Relaxed structures: SrAlO3

In SrAlO3, a fraction x of the Sr atoms was replaced by Pb. Every composition used one cell of 10 atoms with 2 of these sites, and the atoms and the lattice relaxed.

SrAlO3 (Pm-3m), relaxed in PBEsol+D3(BJ) (VASP):
{"group": "Pm-3m", "cell": {"a": 3.766}, "sites": [["Al", "1b", 0.5, 0.5, 0.5], ["O", "3c", 0, 0.5, 0.5], ["Sr", "1a", 0, 0, 0]]}

SrAlO3 (Pm-3m), relaxed in r2SCAN-L (VASP):
{"group": "Pm-3m", "cell": {"a": 3.799}, "sites": [["Al", "1b", 0.5, 0.5, 0.5], ["O", "3c", 0, 0.5, 0.5], ["Sr", "1a", 0, 0, 0]]}

SrAlO3 (Pm-3m), relaxed in rSCAN (VASP):
{"group": "Pm-3m", "cell": {"a": 3.791}, "sites": [["Al", "1b", 0.5, 0.5, 0.5], ["O", "3c", 0, 0.5, 0.5], ["Sr", "1a", 0, 0, 0]]}

SrPbAl2O6 (Fm-3m), unstable to distortion according to a learned potential, relaxed in PBEsol (our DFT code):
{"group": "Fm-3m", "cell": {"a": 7.547}, "sites": [["Al", "8c", 0.25, 0.25, 0.25], ["O", "24d", 0, 0.25, 0.25], ["Pb", "4a", 0, 0, 0], ["Sr", "4b", 0, 0, 0.5]]}

SrPbAl2O6 (Fm-3m), unstable to distortion according to a learned potential, relaxed in PBEsol+D3(BJ) (VASP):
{"group": "Fm-3m", "cell": {"a": 7.484}, "sites": [["Al", "8c", 0.25, 0.25, 0.25], ["O", "24d", 0, 0.25, 0.25], ["Pb", "4a", 0, 0, 0], ["Sr", "4b", 0, 0, 0.5]]}

SrPbAl2O6 (Fm-3m), unstable to distortion according to a learned potential, relaxed in r2SCAN-L (VASP):
{"group": "Fm-3m", "cell": {"a": 7.572}, "sites": [["Al", "8c", 0.25, 0.25, 0.25], ["O", "24d", 0, 0.25, 0.25], ["Pb", "4a", 0, 0, 0], ["Sr", "4b", 0, 0, 0.5]]}

SrPbAl2O6 (Fm-3m), unstable to distortion according to a learned potential, relaxed in rSCAN (VASP):
{"group": "Fm-3m", "cell": {"a": 7.526}, "sites": [["Al", "8c", 0.25, 0.25, 0.25], ["O", "24d", 0, 0.25, 0.25], ["Pb", "4a", 0, 0, 0], ["Sr", "4b", 0, 0, 0.5]]}

SrPbAl2O6 (Fm-3m), unstable to distortion according to a learned potential, relaxed in HSE06 (our DFT code):
{"group": "Fm-3m", "cell": {"a": 7.506}, "sites": [["Al", "8c", 0.25, 0.25, 0.25], ["O", "24d", 0, 0.25, 0.25], ["Pb", "4a", 0, 0, 0], ["Sr", "4b", 0, 0, 0.5]]}

PbAlO3 (Pm-3m), relaxed in r2SCAN (our DFT code):
{"group": "Pm-3m", "cell": {"a": 3.771}, "sites": [["Al", "1b", 0.5, 0.5, 0.5], ["O", "3c", 0, 0.5, 0.5], ["Pb", "1a", 0, 0, 0]]}

PbAlO3 (Pm-3m), relaxed in PBEsol (our DFT code):
{"group": "Pm-3m", "cell": {"a": 3.772}, "sites": [["Al", "1b", 0.5, 0.5, 0.5], ["O", "3c", 0, 0.5, 0.5], ["Pb", "1a", 0, 0, 0]]}

PbAlO3 (Pm-3m), relaxed in r2SCAN-L (VASP):
{"group": "Pm-3m", "cell": {"a": 3.786}, "sites": [["Al", "1b", 0.5, 0.5, 0.5], ["O", "3c", 0, 0.5, 0.5], ["Pb", "1a", 0, 0, 0]]}

PbAlO3 (Pm-3m), relaxed in rSCAN (VASP):
{"group": "Pm-3m", "cell": {"a": 3.749}, "sites": [["Al", "1b", 0.5, 0.5, 0.5], ["O", "3c", 0, 0.5, 0.5], ["Pb", "1a", 0, 0, 0]]}

PbAlO3 (Pm-3m), relaxed in HSE06 (our DFT code):
{"group": "Pm-3m", "cell": {"a": 3.741}, "sites": [["Al", "1b", 0.5, 0.5, 0.5], ["O", "3c", 0, 0.5, 0.5], ["Pb", "1a", 0, 0, 0]]}
